Crystal record: TiNbNi8Ga2 (P-1)

This crystal was modelled from TiNi4Ga (C2/m) by replacing 50% of the Ti by Nb in an ordered pattern.

How was it computed?
The geometry is from r2SCAN (500 eV cutoff) under symmetry constraints. Values from the hybrid HSE06 and PBEsol follow a separate relaxation.

Computing times, on virtual CPUs of a shared AMD EPYC server
Method | k-points | One run
r2SCAN | 8×7×6 | 2.4 min on 2 CPUs
PBEsol | 8×7×6 | 80 s on 2 CPUs
r2SCAN+rVV10 | 8×7×6 | 98 s on 2 CPUs
HSE06 | 8×7×6 | 1.8 min on 12 CPUs
One run is the wall time to compute the 12-atom cell from scratch, at fixed geometry with those k-points, plus any analysis of its bands, orbitals and charges, which differs between methods.

The properties listed below are for a state with no moment on Ni. HSE06 tends to make a metal's bands too wide and its moments too large, so a GGA is often nearer to measurement. The density of states is a broadened average over interpolated bands, and can be 20% or more from the value at the Fermi level itself. A review of the runs doubts the density of states, as the average over energy may be far from the value at the Fermi level itself, and can even change the other way.

Where are the atoms?
The crystal is triclinic (P-1). Its primitive cell in extended XYZ format, in Å:
12
Lattice="4.1441 -1.7089 0.0056 2.369 1.7085 5.0606 -1.7745 -3.4167 5.0548" pbc="T T T"
Nb 0 0 0
Ti 2.369 -1.709 5.06
Ni 0.688 -3.411 5.901
Ni 4.828 -1.715 5.895
Ni 4.05 -0.006 4.22
Ni -0.09 -1.702 4.226
Ni 1.602 -0.016 3.351
Ni 1.598 -3.401 3.367
Ni 3.137 -3.401 6.77
Ni 3.14 -0.016 6.754
Ga 3.256 -1.717 2.556
Ga 1.483 -1.7 7.564

What does the calculation predict?
Property | r2SCAN | HSE06 | PBEsol
Formation energy (eV/atom) | −0.303 | −0.291 | −0.351
Volume per atom (Å³) | 11.94 | 11.93 | 11.81
Bulk modulus (GPa) | n/a | n/a | 201
Density of states within 0.4 eV of E_F (states/eV per atom) | 0.65 | 0.42 | 0.68
Shear modulus (GPa) | n/a | n/a | 69
Debye temperature from elasticity (K) | n/a | n/a | 411

It has no band gap in r2SCAN. It has none in HSE06 either.

What is known of its stability?
At 0 K, r2SCAN finds no imaginary vibration at the zone centre.